Relaxed structures: ZrTiN2

One point defect at a time was put into ZrTiN2: Ti vacancy; Ti-on-Zr antisite; B interstitial. The perfect cell has 32 atoms. Its lattice was held, and the atoms relaxed.

A neutral Ti-on-Zr antisite in ZrTiN2 (R-3m), 32-atom cell, relaxed in PBEsol (VASP):
{"group": "R3m", "cell": {"a": 6.206, "c": 30.411}, "sites": [["N", "3a", 0, 0, 0], ["N", "3a", 0, 0, 0.2558], ["N", "3a", 0, 0, 0.4998], ["N", "3a", 0, 0, 0.7442], ["N", "9b", 0.0002, 0.5001, 0.2556], ["N", "9b", 0.0006, 0.5003, 0.0004], ["N", "9b", 0.0088, 0.5044, 0.7455], ["N", "9b", 0.17, 0.34, 0.8318], ["Ti", "3a", 0, 0, 0.1227], ["Ti", "3a", 0, 0, 0.3716], ["Ti", "3a", 0, 0, 0.6281], ["Ti", "9b", 0.0004, 0.5002, 0.6278], ["Ti", "9b", 0.1693, 0.3387, 0.7063], ["Zr", "3a", 0, 0, 0.8775], ["Zr", "9b", 0.0004, 0.5002, 0.1219], ["Zr", "9b", 0.0014, 0.5007, 0.8773]]}

A neutral B interstitial in ZrTiN2 (R-3m), 32-atom cell, relaxed in PBEsol (VASP):
{"group": "R3m", "cell": {"a": 6.206, "c": 30.411}, "sites": [["B", "3a", 0, 0, 0.2519], ["N", "3a", 0, 0, 0.2976], ["N", "3a", 0, 0, 0.4941], ["N", "3a", 0, 0, 0.7417], ["N", "3a", 0, 0, 0.9974], ["N", "9b", 0.0001, 0.5001, 0.4953], ["N", "9b", 0.1682, 0.3363, 0.5848], ["N", "9b", 0.1699, 0.3399, 0.0732], ["N", "9b", 0.185, 0.3699, 0.3326], ["Ti", "3a", 0, 0, 0.3615], ["Ti", "3a", 0, 0, 0.6259], ["Ti", "9b", 0.0026, 0.5013, 0.3701], ["Ti", "9b", 0.0277, 0.5139, 0.6237], ["Zr", "3a", 0, 0, 0.1185], ["Zr", "3a", 0, 0, 0.8722], ["Zr", "9b", 0.0006, 0.5003, 0.1178], ["Zr", "9b", 0.1696, 0.3392, 0.2057]]}
